Relaxed structures: In3GaN3As

Films of In3GaN3As with (11-20) faces were cut to different thicknesses. Each has the bulk's composition, and bare surfaces. Indices refer to the conventional cell of the ordered crystal (P3m1). The in-plane lattice was held at the bulk's, and all atoms relaxed.

The (11-20) surface of In3GaN3As (P3m1), 3.6 Å film, relaxed in PBEsol:
16
Lattice="12.3035 0 0 0 6.1828 0 0 0 14.7848" pbc="T T F"
As 4.055 1.072 5.762
N 10.108 0.855 6.587
N 0.87 5.124 6.656
In 12.122 0.674 6.984
Ga 6.096 0.833 7.003
In 2.892 5.351 7.01
N 6.987 5.413 7.171
In 9.037 5.41 7.231
N 6.987 2.321 7.614
In 9.037 2.318 7.554
In 2.892 2.259 7.774
In 12.122 3.766 7.801
Ga 6.096 3.925 7.782
N 0.87 2.032 8.129
N 10.108 3.946 8.197
As 4.055 4.163 9.023

The (11-20) surface of In3GaN3As (P3m1), 5.4 Å film, relaxed in PBEsol:
24
Lattice="12.3035 0 0 0 6.1828 0 0 0 16.5696" pbc="T T F"
As 4.07 1.346 5.883
In 2.747 5.358 6.36
N 9.998 1.05 6.519
N 0.684 5.137 6.5
In 12.041 0.787 6.725
In 9.103 5.368 6.749
N 7.033 5.175 6.759
Ga 6.216 0.696 6.888
In 2.913 1.867 8.285
N 0.704 2.014 8.285
N 6.97 2.006 8.285
In 9.24 2.086 8.285
Ga 6.498 4.033 8.285
In 0.012 4.073 8.285
N 10.05 4.095 8.285
As 4.024 4.186 8.285
Ga 6.216 0.696 9.682
In 12.041 0.787 9.845
N 7.033 5.175 9.81
In 9.103 5.368 9.821
N 9.998 1.05 10.051
N 0.684 5.137 10.07
In 2.747 5.358 10.21
As 4.07 1.346 10.687

The (11-20) surface of In3GaN3As (P3m1), 7.1 Å film, relaxed in PBEsol:
32
Lattice="12.3035 0 0 0 6.1828 0 0 0 18.3545" pbc="T T F"
As 4.127 1.298 5.71
In 2.788 5.372 6.351
N 9.973 1.02 6.511
N 0.729 5.164 6.551
In 12.001 0.767 6.77
In 9.072 5.374 6.9
Ga 6.152 0.766 7.04
N 7.011 5.266 7.002
In 2.788 1.93 7.944
N 0.638 2.019 8.238
In 9.249 2.084 8.209
In 12.278 4.076 8.228
N 7.005 2.04 8.282
N 10.043 4.094 8.32
As 4 4.165 8.275
Ga 6.481 4.029 8.352
Ga 6.481 0.937 10.003
N 10.043 1.002 10.034
In 12.278 0.985 10.126
As 4 1.073 10.08
N 0.638 5.11 10.116
N 7.005 5.131 10.073
In 9.249 5.175 10.145
In 2.788 5.022 10.411
Ga 6.152 3.858 11.315
N 7.011 2.174 11.353
In 9.072 2.283 11.455
In 12.001 3.859 11.584
N 0.729 2.073 11.804
N 9.973 4.111 11.844
In 2.788 2.28 12.004
As 4.127 4.389 12.645

The (11-20) surface of In3GaN3As (P3m1), 8.9 Å film, relaxed in PBEsol:
40
Lattice="12.3035 0 0 0 6.1828 0 0 0 20.1393" pbc="T T F"
As 4.143 1.358 5.72
In 2.769 5.395 6.186
N 9.955 1.04 6.546
N 0.721 5.177 6.518
In 11.984 0.767 6.76
In 9.038 5.394 6.881
N 6.988 5.278 7.041
Ga 6.123 0.772 7.12
In 2.797 1.926 7.95
As 4.027 4.168 8.055
N 0.641 2.024 8.242
In 12.254 4.078 8.199
In 9.243 2.075 8.281
N 10.037 4.084 8.274
N 6.999 2.046 8.421
Ga 6.485 4.057 8.446
Ga 6.56 0.94 10.07
N 10.003 1.031 10.07
In 12.221 1.018 10.07
As 4.024 1.067 10.07
In 2.68 5.025 10.07
N 0.527 5.099 10.07
N 7.078 5.07 10.07
In 9.335 5.129 10.07
N 6.999 2.046 11.718
Ga 6.485 4.057 11.693
N 0.641 2.024 11.897
In 9.243 2.075 11.858
N 10.037 4.084 11.866
In 12.254 4.078 11.94
As 4.027 4.168 12.084
In 2.797 1.926 12.189
Ga 6.123 0.772 13.02
N 6.988 5.278 13.098
In 9.038 5.394 13.259
In 11.984 0.767 13.379
N 9.955 1.04 13.593
N 0.721 5.177 13.621
In 2.769 5.395 13.954
As 4.143 1.358 14.419
